Ga5In3N7As (P3m1)

This crystal was modelled from Ga5Al3N7As (P3m1; itself made from GaN by substitution) by replacing Al by In.

Structure relaxed by r2SCAN+rVV10 in our DFT code. Relaxed separately: rVV10 (our DFT code).

Computing times, on virtual CPUs of a shared AMD EPYC server
Method | k-points | One run
r2SCAN+rVV10 (our DFT code) | 11×11×1 | 78 s on 1 CPU
r2SCAN+rVV10 (VASP) | 11×11×1 | not given
rVV10 (our DFT code) | 11×11×1 | 46 s on 1 CPU
r2SCAN (our DFT code) | 11×11×1 | 41 s on 1 CPU
HSE06 (our DFT code) | 10×10×1 | 1.9 min on 4 CPUs
HSE12s (our DFT code) | 6×6×1 | 90 s on 2 CPUs
One run is the wall time to compute the 16-atom cell from scratch, at fixed geometry with those k-points, plus any analysis of its bands, orbitals and charges, which differs between methods.

An atom moved by 0.9 Å as the cell relaxed, so its bonds may not be those that it was built with.

Trigonal, P3m1 (No. 156), with a = 3.394 Å, c = 22.539 Å
N 1c (2/3, 1/3, 0.2228), 1b (1/3, 2/3, 0.0921), 1c (2/3, 1/3, 0.4667), 1b (1/3, 2/3, 0.3553), 1c (2/3, 1/3, 0.7087), 1b (1/3, 2/3, 0.5770), 1c (2/3, 1/3, 0.9812)
In 1c (2/3, 1/3, 0.1279), 1b (1/3, 2/3, 0.2586), 1c (2/3, 1/3, 0.6110)
Ga 1c (2/3, 1/3, 0.3802), 1b (1/3, 2/3, 0.4911), 1b (1/3, 2/3, 0.7326), 1c (2/3, 1/3, 0.8958), 1b (1/3, 2/3, 0.0074)
As 1b (1/3, 2/3, 0.8417)

In has 4 N at 2.10 to 2.20 Å.

Property | Method and value
Formation energy (eV/atom) | r2SCAN+rVV10 gives −0.296, rVV10 gives −0.129
Volume per atom (Å³) | r2SCAN+rVV10 gives 14.06, rVV10 gives 14.91

It has no band gap in r2SCAN+rVV10. It has none in HSE06 either.